Relaxed structures: Pb2GeSn

In Pb2GeSn, a fraction x of the Ge atoms was replaced by C. Every composition used one cell of 8 atoms with 2 of these sites, and the atoms and the lattice relaxed.

Pb2GeSn (R-3m), relaxed in BEEF-vdW (VASP):
{"group": "R-3m", "cell": {"a": 4.763, "c": 46.806}, "sites": [["Ge", "6c", 0, 0, 0.0268], ["Pb", "6c", 0, 0, 0.2877], ["Pb", "6c", 0, 0, 0.467], ["Sn", "6c", 0, 0, 0.2233]]}

Pb2GeSn (R-3m), relaxed in rev-vdW-DF2 (CP2K):
{"group": "R-3m", "cell": {"a": 4.7, "c": 46.269}, "sites": [["Ge", "6c", 0, 0, 0.0271], ["Pb", "6c", 0, 0, 0.2872], ["Pb", "6c", 0, 0, 0.4673], ["Sn", "6c", 0, 0, 0.223]]}

Pb4GeCSn2 (R3m), unstable to distortion according to a learned potential, relaxed in PBEsol (our DFT code):
{"group": "R3m", "cell": {"a": 4.403, "c": 45.125}, "sites": [["C", "3a", 0, 0, 0.9749], ["Ge", "3a", 0, 0, 0.0176], ["Pb", "3a", 0, 0, 0.2952], ["Pb", "3a", 0, 0, 0.468], ["Pb", "3a", 0, 0, 0.5338], ["Pb", "3a", 0, 0, 0.7087], ["Sn", "3a", 0, 0, 0.2292], ["Sn", "3a", 0, 0, 0.7726]]}

Pb4GeCSn2 (R3m), unstable to distortion according to a learned potential, relaxed in BEEF-vdW (VASP):
{"group": "R3m", "cell": {"a": 4.565, "c": 46.543}, "sites": [["C", "3a", 0, 0, 0.9756], ["Ge", "3a", 0, 0, 0.017], ["Pb", "3a", 0, 0, 0.295], ["Pb", "3a", 0, 0, 0.4678], ["Pb", "3a", 0, 0, 0.5341], ["Pb", "3a", 0, 0, 0.7088], ["Sn", "3a", 0, 0, 0.2287], ["Sn", "3a", 0, 0, 0.7731]]}

Pb4GeCSn2 (R3m), unstable to distortion according to a learned potential, relaxed in HSE06 (our DFT code):
{"group": "R3m", "cell": {"a": 4.442, "c": 44.894}, "sites": [["C", "3a", 0, 0, 0.975], ["Ge", "3a", 0, 0, 0.0181], ["Pb", "3a", 0, 0, 0.295], ["Pb", "3a", 0, 0, 0.4677], ["Pb", "3a", 0, 0, 0.5339], ["Pb", "3a", 0, 0, 0.7086], ["Sn", "3a", 0, 0, 0.2284], ["Sn", "3a", 0, 0, 0.7733]]}

Pb4GeCSn2 (R3m), unstable to distortion according to a learned potential, relaxed in rev-vdW-DF2 (CP2K):
{"group": "R3m", "cell": {"a": 4.509, "c": 45.749}, "sites": [["C", "3a", 0, 0, 0.9753], ["Ge", "3a", 0, 0, 0.0176], ["Pb", "3a", 0, 0, 0.2946], ["Pb", "3a", 0, 0, 0.4679], ["Pb", "3a", 0, 0, 0.534], ["Pb", "3a", 0, 0, 0.7089], ["Sn", "3a", 0, 0, 0.2284], ["Sn", "3a", 0, 0, 0.7734]]}
